Relaxed structures: Pd12InSb3

In Pd12InSb3, one Sb atom in 6 (site 1 of 2) was replaced by Si, Cd or Sn. All runs used one cell of 32 atoms, in which the atoms and the lattice relaxed.

Pd12InSb3 (P4/mmm), relaxed in r2SCAN (our DFT code):
{"group": "P4/mmm", "cell": {"a": 4.019, "c": 16.013}, "sites": [["In", "1c", 0.5, 0.5, 0], ["Pd", "1a", 0, 0, 0], ["Pd", "1b", 0, 0, 0.5], ["Pd", "2g", 0, 0, 0.2525], ["Pd", "4i", 0, 0.5, 0.1258], ["Pd", "4i", 0, 0.5, 0.3753], ["Sb", "1d", 0.5, 0.5, 0.5], ["Sb", "2h", 0.5, 0.5, 0.2456]]}

Pd12InSb3 (P4/mmm), relaxed in PBEsol (our DFT code):
{"group": "P4/mmm", "cell": {"a": 3.986, "c": 15.902}, "sites": [["In", "1c", 0.5, 0.5, 0], ["Pd", "1a", 0, 0, 0], ["Pd", "1b", 0, 0, 0.5], ["Pd", "2g", 0, 0, 0.2526], ["Pd", "4i", 0, 0.5, 0.1259], ["Pd", "4i", 0, 0.5, 0.3753], ["Sb", "1d", 0.5, 0.5, 0.5], ["Sb", "2h", 0.5, 0.5, 0.2456]]}

Pd12InSb3 (P4/mmm), relaxed in SOGGA (VASP):
{"group": "P4/mmm", "cell": {"a": 3.968, "c": 15.831}, "sites": [["In", "1c", 0.5, 0.5, 0], ["Pd", "1a", 0, 0, 0], ["Pd", "1b", 0, 0, 0.5], ["Pd", "2g", 0, 0, 0.2526], ["Pd", "4i", 0, 0.5, 0.1262], ["Pd", "4i", 0, 0.5, 0.3753], ["Sb", "1d", 0.5, 0.5, 0.5], ["Sb", "2h", 0.5, 0.5, 0.2459]]}

Si substituting for Sb (site 1 of 2) in Pd12InSb3 (P4/mmm), 1 in 6, relaxed in r2SCAN (our DFT code):
{"group": "I4/mmm", "cell": {"a": 5.656, "c": 31.835}, "sites": [["In", "4e", 0, 0, 0.2502], ["Pd", "4c", 0, 0.5, 0], ["Pd", "4d", 0, 0.5, 0.25], ["Pd", "8g", 0, 0.5, 0.1221], ["Pd", "16m", 0.2441, 0.2441, 0.4404], ["Pd", "16m", 0.2496, 0.2496, 0.1863], ["Sb", "2a", 0, 0, 0], ["Sb", "4e", 0, 0, 0.1249], ["Sb", "4e", 0, 0, 0.3735], ["Si", "2b", 0, 0, 0.5]]}

Si substituting for Sb (site 1 of 2) in Pd12InSb3 (P4/mmm), 1 in 6, relaxed in PBEsol (our DFT code):
{"group": "I4/mmm", "cell": {"a": 5.612, "c": 31.614}, "sites": [["In", "4e", 0, 0, 0.2502], ["Pd", "4c", 0, 0.5, 0], ["Pd", "4d", 0, 0.5, 0.25], ["Pd", "8g", 0, 0.5, 0.1221], ["Pd", "16m", 0.2444, 0.2444, 0.4402], ["Pd", "16m", 0.2496, 0.2496, 0.1863], ["Sb", "2a", 0, 0, 0], ["Sb", "4e", 0, 0, 0.125], ["Sb", "4e", 0, 0, 0.3735], ["Si", "2b", 0, 0, 0.5]]}

Si substituting for Sb (site 1 of 2) in Pd12InSb3 (P4/mmm), 1 in 6, relaxed in SOGGA (VASP):
{"group": "I4/mmm", "cell": {"a": 5.585, "c": 31.475}, "sites": [["In", "4e", 0, 0, 0.2502], ["Pd", "4c", 0, 0.5, 0], ["Pd", "4d", 0, 0.5, 0.25], ["Pd", "8g", 0, 0.5, 0.1222], ["Pd", "16m", 0.2447, 0.2447, 0.4402], ["Pd", "16m", 0.2496, 0.2496, 0.1862], ["Sb", "2a", 0, 0, 0], ["Sb", "4e", 0, 0, 0.1249], ["Sb", "4e", 0, 0, 0.3736], ["Si", "2b", 0, 0, 0.5]]}

Cd substituting for Sb (site 1 of 2) in Pd12InSb3 (P4/mmm), 1 in 6, relaxed in r2SCAN (our DFT code):
{"group": "I4/mmm", "cell": {"a": 5.666, "c": 32.059}, "sites": [["Cd", "2b", 0, 0, 0.5], ["In", "4e", 0, 0, 0.2501], ["Pd", "4c", 0, 0.5, 0], ["Pd", "4d", 0, 0.5, 0.25], ["Pd", "8g", 0, 0.5, 0.1245], ["Pd", "16m", 0.2498, 0.2498, 0.0628], ["Pd", "16m", 0.2498, 0.2498, 0.187], ["Sb", "2a", 0, 0, 0], ["Sb", "4e", 0, 0, 0.1253], ["Sb", "4e", 0, 0, 0.3741]]}

Cd substituting for Sb (site 1 of 2) in Pd12InSb3 (P4/mmm), 1 in 6, relaxed in PBEsol (our DFT code):
{"group": "I4/mmm", "cell": {"a": 5.623, "c": 31.811}, "sites": [["Cd", "2b", 0, 0, 0.5], ["In", "4e", 0, 0, 0.2502], ["Pd", "4c", 0, 0.5, 0], ["Pd", "4d", 0, 0.5, 0.25], ["Pd", "8g", 0, 0.5, 0.1245], ["Pd", "16m", 0.2495, 0.2495, 0.1869], ["Pd", "16m", 0.2499, 0.2499, 0.0627], ["Sb", "2a", 0, 0, 0], ["Sb", "4e", 0, 0, 0.125], ["Sb", "4e", 0, 0, 0.3739]]}

Cd substituting for Sb (site 1 of 2) in Pd12InSb3 (P4/mmm), 1 in 6, relaxed in SOGGA (VASP):
{"group": "I4/mmm", "cell": {"a": 5.598, "c": 31.673}, "sites": [["Cd", "2b", 0, 0, 0.5], ["In", "4e", 0, 0, 0.2502], ["Pd", "4c", 0, 0.5, 0], ["Pd", "4d", 0, 0.5, 0.25], ["Pd", "8g", 0, 0.5, 0.1245], ["Pd", "16m", 0.2495, 0.2495, 0.1868], ["Pd", "16m", 0.2497, 0.2497, 0.0628], ["Sb", "2a", 0, 0, 0], ["Sb", "4e", 0, 0, 0.125], ["Sb", "4e", 0, 0, 0.3739]]}

Sn substituting for Sb (site 1 of 2) in Pd12InSb3 (P4/mmm), 1 in 6, relaxed in r2SCAN (our DFT code):
{"group": "I4/mmm", "cell": {"a": 5.675, "c": 32.05}, "sites": [["In", "4e", 0, 0, 0.25], ["Pd", "4c", 0, 0.5, 0], ["Pd", "4d", 0, 0.5, 0.25], ["Pd", "8g", 0, 0.5, 0.1238], ["Pd", "16m", 0.2494, 0.2494, 0.4378], ["Pd", "16m", 0.25, 0.25, 0.187], ["Sb", "2a", 0, 0, 0], ["Sb", "4e", 0, 0, 0.1268], ["Sb", "4e", 0, 0, 0.3729], ["Sn", "2b", 0, 0, 0.5]]}

Sn substituting for Sb (site 1 of 2) in Pd12InSb3 (P4/mmm), 1 in 6, relaxed in PBEsol (our DFT code):
{"group": "I4/mmm", "cell": {"a": 5.63, "c": 31.82}, "sites": [["In", "4e", 0, 0, 0.25], ["Pd", "4c", 0, 0.5, 0], ["Pd", "4d", 0, 0.5, 0.25], ["Pd", "8g", 0, 0.5, 0.1238], ["Pd", "16m", 0.2496, 0.2496, 0.4377], ["Pd", "16m", 0.2499, 0.2499, 0.187], ["Sb", "2a", 0, 0, 0], ["Sb", "4e", 0, 0, 0.1267], ["Sb", "4e", 0, 0, 0.3729], ["Sn", "2b", 0, 0, 0.5]]}

Sn substituting for Sb (site 1 of 2) in Pd12InSb3 (P4/mmm), 1 in 6, relaxed in SOGGA (VASP):
{"group": "I4/mmm", "cell": {"a": 5.606, "c": 31.674}, "sites": [["In", "4e", 0, 0, 0.25], ["Pd", "4c", 0, 0.5, 0], ["Pd", "4d", 0, 0.5, 0.25], ["Pd", "8g", 0, 0.5, 0.1238], ["Pd", "16m", 0.2497, 0.2497, 0.4377], ["Pd", "16m", 0.25, 0.25, 0.1869], ["Sb", "2a", 0, 0, 0], ["Sb", "4e", 0, 0, 0.1267], ["Sb", "4e", 0, 0, 0.3731], ["Sn", "2b", 0, 0, 0.5]]}
